Relaxed structures: Mo2Ru2CN

One point defect at a time was put into Mo2Ru2CN: Ru-on-Mo antisite (next to 2 C and 1 N); N-on-Ru antisite (next to 2 C and 1 N). The perfect cell has 36 atoms. Its lattice was held, and the atoms relaxed.

A neutral Ru-on-Mo antisite (next to 2 C and 1 N) in Mo2Ru2CN (Pm), 36-atom cell, relaxed in r2SCAN:
36
Lattice="-4.9203 5.808 0.0294 -1.6699 -5.808 4.8405 3.2504 5.808 4.8111" pbc="T T T"
N 0.003 0.007 0.056
Ru -1.709 0.016 1.325
Ru -1.701 2.907 1.3
Mo 0.817 1.447 1.359
Mo -4.109 4.352 1.356
Ru -2.499 -1.442 3.469
Mo -0.04 0.001 3.523
Ru -2.497 1.464 3.456
Mo -0.053 2.907 3.534
Ru -2.503 4.343 3.454
Mo -0.032 5.816 3.534
Ru -2.49 7.261 3.473
Mo -4.949 2.899 3.562
C -4.066 -1.473 4.791
C -4.045 1.448 4.827
C 0.861 1.446 4.795
C -4.037 4.345 4.833
C 0.855 4.365 4.798
C 0.854 7.291 4.767
N -1.635 -2.901 4.892
N -1.646 -0.002 4.909
N -1.638 2.905 4.928
N -1.656 5.804 4.902
N -1.699 8.712 4.911
Ru 1.532 2.904 6.15
Mo -0.848 -1.453 6.2
Ru -3.377 -0.008 6.159
Mo -0.845 1.431 6.195
Ru -3.38 2.898 6.159
Mo -0.849 4.379 6.197
Ru -3.386 5.802 6.166
Mo -0.858 7.27 6.171
Ru 0.752 1.452 8.287
Ru -1.708 2.904 8.294
Ru -4.152 4.346 8.323
Mo -1.711 5.797 8.362

A neutral Ru-on-Mo antisite (next to 2 C and 1 N) in Mo2Ru2CN (Pm), 36-atom cell, relaxed in PBEsol (doubtful: it relaxed to a cell whose proportions differ from the given one's by over 8%):
36
Lattice="-4.8925 5.7702 0.03 -1.6612 -5.7702 4.8153 3.2312 5.7701 4.7851" pbc="T T T"
N -0.004 0.011 0.049
Ru -1.692 0.015 1.317
Mo 0.811 1.439 1.34
Ru -1.682 2.889 1.299
Mo -4.091 4.324 1.338
Ru -2.48 1.451 3.441
Ru -2.486 4.317 3.439
Ru -2.483 -1.431 3.454
Mo -0.043 0.001 3.512
Mo -4.925 2.881 3.55
Mo -0.052 2.888 3.521
Mo -0.036 5.778 3.522
Ru -2.473 7.211 3.458
C -4.046 -1.466 4.775
C -4.021 1.438 4.809
C 0.859 1.438 4.777
C -4.014 4.318 4.814
C 0.854 4.335 4.78
C 0.847 7.246 4.751
N -1.634 -2.879 4.863
N -1.646 0 4.874
N -1.643 2.885 4.884
N -1.658 5.76 4.868
N -1.699 8.652 4.874
Ru -3.35 -0.01 6.128
Ru -3.352 2.879 6.13
Ru 1.532 2.884 6.123
Ru -3.358 5.767 6.137
Mo -0.859 7.22 6.128
Mo -0.845 -1.442 6.157
Mo -0.845 1.427 6.153
Mo -0.848 4.344 6.154
Ru 0.748 1.442 8.247
Ru -1.697 2.885 8.259
Ru -4.127 4.32 8.283
Mo -1.705 5.76 8.326

A neutral N-on-Ru antisite (next to 2 C and 1 N) in Mo2Ru2CN (Pm), 36-atom cell, relaxed in r2SCAN:
36
Lattice="-4.9203 5.808 0.0294 -1.6699 -5.808 4.8405 3.2504 5.808 4.8111" pbc="T T T"
Ru -1.664 0.018 1.239
Ru -1.677 2.925 1.31
Mo -4.063 4.364 1.372
Mo -4.069 7.238 1.367
Ru -2.469 -1.444 3.396
Ru -2.462 1.439 3.41
Mo -4.911 2.891 3.517
Mo 0.002 2.888 3.498
Ru -2.459 4.416 3.506
Mo -0.023 5.83 3.505
Ru -2.464 7.203 3.497
Mo 0.024 -0.007 3.589
C -4.007 -1.447 4.801
N -6.511 0.007 4.843
C -3.998 1.415 4.797
C 0.884 1.479 4.787
N -1.612 2.907 4.83
C -4.023 4.301 4.812
C 0.895 4.358 4.781
N -1.63 5.829 4.805
C 0.896 7.311 4.793
N -1.625 -2.943 4.854
N -1.591 -0.018 4.896
N -1.599 8.756 4.875
Mo -0.776 -1.516 6.138
Ru -3.32 -0.022 6.141
Mo -0.813 1.509 6.146
Ru -3.359 2.857 6.09
Ru 1.563 2.925 6.06
Mo -0.876 4.388 6.122
Mo -0.847 7.251 6.126
N 0.139 -0.007 7.188
Ru 0.827 1.548 8.233
Mo -1.684 2.937 8.331
Ru -4.082 4.248 8.255
Mo -1.649 5.806 8.38

A neutral N-on-Ru antisite (next to 2 C and 1 N) in Mo2Ru2CN (Pm), 36-atom cell, relaxed in PBEsol (doubtful: it relaxed to a cell whose proportions differ from the given one's by over 8%):
36
Lattice="-4.8925 5.7702 0.03 -1.6612 -5.7702 4.8153 3.2312 5.7701 4.7851" pbc="T T T"
Ru -1.644 0.023 1.23
Ru -1.658 2.907 1.312
Mo -4.046 7.194 1.349
Mo -4.038 4.339 1.356
Ru -2.451 -1.428 3.381
Ru -2.449 1.432 3.398
Mo -4.888 2.874 3.512
Mo -0.001 2.861 3.489
Ru -2.443 4.38 3.495
Mo -0.003 5.788 3.5
Ru -2.447 7.162 3.487
Mo 0.018 -0.01 3.57
N -1.629 -2.932 4.826
C -3.981 -1.438 4.779
N -6.484 0.005 4.82
N -1.607 -0.022 4.85
C -3.979 1.408 4.78
C 0.886 1.457 4.774
N -1.614 2.889 4.799
C -3.995 4.28 4.8
C 0.889 4.323 4.767
N -1.633 5.794 4.775
C 0.896 7.271 4.769
N -1.594 8.708 4.847
Ru 1.569 2.898 6.035
Mo -0.781 -1.496 6.087
Ru -3.299 -0.023 6.116
Mo -0.811 1.486 6.092
Ru -3.328 2.843 6.069
Mo -0.874 4.363 6.074
Mo -0.844 7.202 6.079
N 0.153 -0.006 7.145
Ru 0.813 1.541 8.181
Ru -4.075 4.215 8.211
Mo -1.675 2.92 8.29
Mo -1.652 5.769 8.335
